Relaxed structures: HfTaNbN3

A uniaxial stress strained HfTaNbN3 along [001]. Positive strain is tensile. Indices refer to the conventional cell of the ordered crystal (Imm2). The atoms and the rest of the lattice relaxed, so that the only stress is the imposed one.

HfTaNbN3 (Imm2), unstable to distortion according to a learned potential, relaxed in PBE (VASP):
{"group": "Imm2", "cell": {"a": 3.129, "b": 4.434, "c": 9.639}, "sites": [["Hf", "2b", 0, 0.5, 0.6711], ["N", "2a", 0, 0, 0.0107], ["N", "2a", 0, 0, 0.3274], ["N", "2a", 0, 0, 0.6593], ["Nb", "2b", 0, 0.5, 0.3451], ["Ta", "2b", 0, 0.5, 0.9864]]}

HfTaNbN3 (Imm2), +1.2% uniaxial strain along [001], relaxed in PBE (VASP):
{"group": "Imm2", "cell": {"a": 3.115, "b": 4.423, "c": 9.755}, "sites": [["Hf", "2b", 0, 0.5, 0.6715], ["N", "2a", 0, 0, 0.0115], ["N", "2a", 0, 0, 0.3269], ["N", "2a", 0, 0, 0.6586], ["Nb", "2b", 0, 0.5, 0.3462], ["Ta", "2b", 0, 0.5, 0.9854]]}

HfTaNbN3 (Imm2), +2.4% uniaxial strain along [001], relaxed in PBE (VASP):
{"group": "Imm2", "cell": {"a": 3.102, "b": 4.413, "c": 9.871}, "sites": [["Hf", "2b", 0, 0.5, 0.6718], ["N", "2a", 0, 0, 0.012], ["N", "2a", 0, 0, 0.3263], ["N", "2a", 0, 0, 0.6581], ["Nb", "2b", 0, 0.5, 0.3473], ["Ta", "2b", 0, 0.5, 0.9846]]}

HfTaNbN3 (Imm2), +3.6% uniaxial strain along [001], relaxed in PBE (VASP):
{"group": "Imm2", "cell": {"a": 3.091, "b": 4.402, "c": 9.986}, "sites": [["Hf", "2b", 0, 0.5, 0.672], ["N", "2a", 0, 0, 0.0124], ["N", "2a", 0, 0, 0.3258], ["N", "2a", 0, 0, 0.6573], ["Nb", "2b", 0, 0.5, 0.3485], ["Ta", "2b", 0, 0.5, 0.984]]}

HfTaNbN3 (Imm2), +3.6% uniaxial strain along [001], other dimensions held, relaxed in PBE (VASP):
{"group": "Imm2", "cell": {"a": 3.129, "b": 4.434, "c": 9.986}, "sites": [["Hf", "2b", 0, 0.5, 0.672], ["N", "2a", 0, 0, 0.0126], ["N", "2a", 0, 0, 0.3257], ["N", "2a", 0, 0, 0.6567], ["Nb", "2b", 0, 0.5, 0.3491], ["Ta", "2b", 0, 0.5, 0.9838]]}
